Relaxed structures: ZrTe

Films of ZrTe with (010) faces were cut to different thicknesses. Each has the bulk's composition, and bare surfaces. The in-plane lattice was held at the bulk's, and all atoms relaxed.

The (010) surface of ZrTe (Pnma), 3.7 Å film, relaxed in PBEsol (VASP):
8
Lattice="6.9359 0 0 0 7.3434 0 0 0 14.8667" pbc="T T F"
Te 0.001 1.837 6.05
Te 3.466 5.508 6.05
Zr 1.734 0 7.435
Zr 5.202 0 7.432
Zr 1.734 3.672 7.435
Zr 5.202 3.672 7.432
Te 3.469 1.835 8.817
Te 6.934 5.507 8.817

The (010) surface of ZrTe (Pnma), 5.6 Å film, relaxed in PBEsol (VASP):
12
Lattice="6.9359 0 0 0 7.3434 0 0 0 16.7335" pbc="T T F"
Te 0.444 1.641 6.244
Te 3.023 5.313 6.244
Zr 4.918 0.026 6.862
Zr 5.486 3.697 6.862
Te 3.781 2.091 8.367
Zr 1.295 3.506 8.367
Te 6.623 5.763 8.367
Zr 2.173 7.178 8.367
Zr 4.918 0.026 9.872
Zr 5.486 3.697 9.872
Te 0.444 1.641 10.49
Te 3.023 5.313 10.49

The (010) surface of ZrTe (Pnma), 7.5 Å film, relaxed in PBEsol (VASP):
16
Lattice="6.9359 0 0 0 7.3434 0 0 0 18.6002" pbc="T T F"
Te 0.371 1.668 6.231
Te 3.097 5.339 6.231
Zr 4.907 0.091 6.953
Zr 5.497 3.762 6.953
Zr 1.311 3.59 8.33
Zr 2.156 7.262 8.33
Te 3.861 2.149 8.496
Te 6.543 5.82 8.496
Te 0.393 1.523 10.105
Te 3.075 5.195 10.105
Zr 4.779 0.082 10.27
Zr 5.624 3.753 10.27
Zr 1.439 3.581 11.648
Zr 2.029 7.253 11.648
Te 3.839 2.004 12.369
Te 6.565 5.676 12.369

The (010) surface of ZrTe (Pnma), 9.3 Å film, relaxed in PBEsol (VASP):
20
Lattice="6.9359 0 0 0 7.3434 0 0 0 20.467" pbc="T T F"
Te 0.398 1.617 6.255
Te 3.07 5.288 6.255
Zr 4.874 0.047 6.926
Zr 5.53 3.718 6.926
Te 3.846 2.14 8.427
Zr 1.294 3.555 8.354
Te 6.558 5.812 8.427
Zr 2.173 7.227 8.354
Zr 4.8 0.061 10.233
Te 0.5 1.497 10.233
Zr 5.604 3.733 10.233
Te 2.968 5.168 10.233
Te 3.846 2.14 12.04
Te 6.558 5.812 12.04
Zr 1.294 3.555 12.113
Zr 2.173 7.227 12.113
Zr 4.874 0.047 13.541
Zr 5.53 3.718 13.541
Te 0.398 1.617 14.212
Te 3.07 5.288 14.212
